Crystal record: Mg4Ga2O7 (P63/mmc)

This crystal was derived from Zn4Ga2O7 (P63/mmc; itself made from Zn4In2O7 by substitution) by replacing Zn by Mg.

Quantum ESPRESSO relaxed the cell in PBEsol, with GBRV 1.5 ultrasoft PBEsol pseudopotentials, cutoffs of 50 Ry for the orbitals and 400 Ry for the density, and Gaussian smearing of 0.1 eV. That geometry also served for the hybrid HSE06@PBE (GPAW). A copy was also relaxed with the machine-learned potential SevenNet-l3i5.

Computing times, on virtual CPUs of a shared server
Method | k-points | One run
PBEsol (Quantum ESPRESSO) | 11×11×1 | 2.3 min on 16 CPUs
r2SCAN (VASP) | 11×11×1 | not given
HSE06@PBE (GPAW) | 6×6×1 | not given
SevenNet-l3i5 | n/a | 1.8 s on 1 CPU
One run is the wall time to compute the 26-atom cell from scratch, at fixed geometry with those k-points, plus any analysis of its bands, orbitals and charges, which differs between methods.

In PBEsol, the valence edge lies off the points of symmetry and was only roughly located, which at times puts the hole mass 10% or more off.

data_Mg4Ga2O7
_symmetry_space_group_name_H-M 'P63/mmc'
_symmetry_Int_Tables_number 194
_cell_length_a 3.231
_cell_length_b 3.231
_cell_length_c 32.319
_cell_angle_alpha 90
_cell_angle_beta 90
_cell_angle_gamma 120
loop_
_atom_site_label
_atom_site_fract_x
_atom_site_fract_y
_atom_site_fract_z
O1 0 0 0.1102
O2 0.3333 0.6667 0.0293
O3 0.3333 0.6667 0.1891
O4 0 0 0.25
Mg1 0.3333 0.6667 0.0904
Mg2 0 0 0.1711
Ga1 0 0 0
Ga2 0.3333 0.6667 0.25

Mg has 4 O at 1.95 to 1.97 Å.

Band gap (eV): PBEsol gives 2.57, HSE06@PBE gives 4.10
Formation energy (eV/atom): PBEsol gives −2.367, SevenNet-l3i5 gives −2.308
Volume per atom (Å³): PBEsol gives 11.24, SevenNet-l3i5 gives 11.58
Bulk modulus (GPa): SevenNet-l3i5 gives 135
Harmonic-mean electron mass (m_e): PBEsol gives 0.292
Harmonic-mean hole mass (m_e): PBEsol gives 2.59

In PBEsol the gap is indirect; the valence edge is mainly O p; the conduction edge is mainly Ga s and O s.

At 0 K, SevenNet-l3i5 finds no imaginary vibration at the zone centre.